Relaxed structures: IrRh4

The outermost plane of Rh on both faces of a (110) film of IrRh4 was replaced by Co, Cu or Pt. The film has 10 atoms in its cell. They relaxed, at the in-plane lattice that an earlier step gave it.

A (110) film of IrRh4, about 8 Å thick ({210} on the underlying cubic axes), relaxed in PBEsol (our DFT code):
10
Lattice="4.6411 0 0 -1.5456 3.458 0 0 0 20.6335" pbc="T T F"
Rh 2.332 3.117 6.631
Rh 1.541 0.689 7.438
Ir -0.768 1.731 8.149
Rh 1.53 2.758 9.057
Rh 0.745 0.333 9.922
Rh 3.123 1.396 10.712
Rh 0.792 2.429 11.577
Ir 3.091 3.456 12.484
Rh 2.328 1.04 13.196
Rh -0.01 2.07 14.003

A (110) film of IrRh4, about 8 Å thick ({210} on the underlying cubic axes), relaxed in r2SCAN (VASP):
10
Lattice="4.6411 0 0 -1.5456 3.458 0 0 0 20.6335" pbc="T T F"
Rh 2.326 3.114 6.584
Rh 1.533 0.685 7.402
Ir -0.772 1.729 8.124
Rh 1.53 2.758 9.043
Rh 0.746 0.333 9.916
Rh 3.123 1.396 10.717
Rh 0.793 2.429 11.591
Ir 4.64 0 12.51
Rh 2.335 1.044 13.231
Rh -0.003 2.073 14.05

A (110) film of IrRh4, about 8 Å thick ({210} on the underlying cubic axes), with Co for the outermost Rh, spin-polarized, relaxed in PBEsol (our DFT code):
10
Lattice="4.6411 0 0 -1.5456 3.458 0 0 0 20.3722" pbc="T T F"
Co 2.386 3.141 6.661
Rh 1.56 0.697 7.298
Ir -0.767 1.732 8.003
Rh 1.526 2.756 8.92
Rh 0.759 0.339 9.793
Rh 3.109 1.39 10.579
Rh 0.797 2.431 11.452
Ir 3.09 3.455 12.369
Rh 2.308 1.032 13.074
Co -0.063 2.046 13.711

A (110) film of IrRh4, about 8 Å thick ({210} on the underlying cubic axes), with Co for the outermost Rh, spin-polarized, relaxed in r2SCAN (VASP):
10
Lattice="4.6411 0 0 -1.5456 3.458 0 0 0 20.3722" pbc="T T F"
Co 2.348 3.124 6.567
Rh 1.561 0.698 7.269
Ir -0.764 1.733 7.991
Rh 1.523 2.755 8.913
Rh 0.759 0.339 9.783
Rh 3.11 1.39 10.589
Rh 0.8 2.432 11.459
Ir 3.087 3.454 12.381
Rh 2.308 1.031 13.103
Co -0.025 2.063 13.806

A (110) film of IrRh4, about 8 Å thick ({210} on the underlying cubic axes), with Cu for the outermost Rh, relaxed in PBEsol (our DFT code):
10
Lattice="4.6411 0 0 -1.5456 3.458 0 0 0 20.3722" pbc="T T F"
Cu 2.351 3.125 6.583
Rh 1.561 0.698 7.317
Ir -0.767 1.732 8.055
Rh 1.531 2.759 8.937
Rh 0.759 0.339 9.778
Rh 3.109 1.39 10.594
Rh 0.792 2.428 11.435
Ir 3.09 3.455 12.317
Rh 2.308 1.031 13.055
Cu -0.028 2.062 13.79

A (110) film of IrRh4, about 8 Å thick ({210} on the underlying cubic axes), with Pt for the outermost Rh, relaxed in PBEsol (our DFT code):
10
Lattice="4.6411 0 0 -1.5456 3.458 0 0 0 20.3722" pbc="T T F"
Pt 2.313 3.108 6.464
Rh 1.542 0.689 7.289
Ir -0.762 1.734 8.041
Rh 1.528 2.757 8.953
Rh 0.746 0.333 9.782
Rh 3.122 1.396 10.59
Rh 0.795 2.43 11.419
Ir 3.085 3.453 12.331
Rh 2.326 1.04 13.083
Pt 0.01 2.079 13.908

A (110) film of IrRh4, about 8 Å thick ({210} on the underlying cubic axes), with Pt for the outermost Rh, relaxed in r2SCAN (VASP):
10
Lattice="4.6411 0 0 -1.5456 3.458 0 0 0 20.3722" pbc="T T F"
Pt 2.305 3.105 6.415
Rh 1.535 0.686 7.253
Ir -0.768 1.731 8.017
Rh 1.526 2.756 8.942
Rh 0.744 0.333 9.773
Rh 3.124 1.396 10.599
Rh 0.797 2.431 11.43
Ir 3.091 3.456 12.356
Rh 2.334 1.043 13.119
Pt 0.018 2.082 13.957
